Magnetic moments of Cd2V3O8 (C2/m)

The starting structure is that of Cd2Mn3O8 (C2/m), with Mn replaced by V.

VASP relaxed the atoms and the lattice in PBE+U, with PBE PAW potentials (O, V_pv, Cd), a 520 eV cutoff, Gaussian smearing of 0.05 eV, U = 3.25 eV on V d and 4×4×5 k-points along the computed cell's own vectors. r2SCAN was run once at that geometry, with no U, from the same starting spins. The spins are collinear and spin–orbit coupling is left out, so no moment has an orbital part. An atom's moment is the part within a sphere round it, so the atoms' moments needn't add up to the cell's. In a test, such moments on V to Ni lay typically 0.2 to 0.4 μB from measured ordered moments. In a test, a search of spin orders like the one below ended with antiparallel spins for three in four known antiferromagnets, and with parallel ones for seven in eight ferromagnets.

Computing times, on virtual CPUs of a shared Intel Xeon server
Method | k-points | Work | Runs | Total CPU time
PBE+U (VASP) | 4×4×5 | 1 cell of 13 atoms, relaxed | 7 | 4.4 h
r2SCAN (VASP) | 4×4×5 | 1 cell of 13 atoms, fixed geometry | 1 | 20 min
A total includes any relaxation, mostly from another method's geometry, and further runs for band edges, spin states, other properties or references, whose cells and meshes can differ.

The PBE+U formation energy is against the pure elements, each relaxed by the same method but with no U on V. It includes the fitted corrections of Wang et al. (2021) that the Materials Project uses: −0.687 eV for each O and −1.700 eV for each V. In a test on known compounds, such values lay typically 0.05 eV per atom from measured enthalpies, and over 0.18 in one case of ten. It doesn't show whether the crystal is stable against other compounds.

The crystal is monoclinic (C2/m). Its 13-atom cell in POSCAR format:
Cd2V3O8
1.0
5.534 -3.0962 -0.0291
5.534 3.0962 -0.0291
-1.6734 0 4.7053
O V Cd
8 3 2
Direct
0.5996 0.5996 0.435
0.4004 0.4004 0.565
0.0979 0.0979 0.3883
0.9021 0.9021 0.6117
0.1125 0.673 0.1171
0.673 0.1125 0.1171
0.327 0.8875 0.8829
0.8875 0.327 0.8829
0 0 0
0.7335 0.2665 0.5
0.2665 0.7335 0.5
0.2795 0.2795 0.8426
0.7205 0.7205 0.1574

Spin moments in μB, in the same order of atoms:
PBE+U: −0.02 −0.02 −0.04 −0.04 −0.04 −0.04 −0.04 −0.04 1.03 1.04 1.04 0.01 0.01
r2SCAN: −0.01 −0.01 −0.04 −0.04 −0.04 −0.04 −0.04 −0.04 1.04 1.02 1.02 0.01 0.01

Net spin moment of the 13-atom cell: PBE+U gives 3.00 μB, r2SCAN gives 3.00 μB
Formation energy: PBE+U gives −2.175 eV/atom
Volume: PBE+U gives 12.38 Å³ per atom

In PBE+U the state given has parallel spins, and a gap at the computed k-points. Its spins started with sizes of 3 μB on V. The crystal was first relaxed from a start with parallel spins, and two other patterns of signs were then tried at that geometry. The first state is the one given. The nearest other had antiparallel spins that cancel, and lay within 1 meV per atom of V of it, above or below. So small a difference leaves the true order open. The relaxation kept the symmetry of the atoms and their starting spins. Any distortions of under 0.02 Å were then averaged out.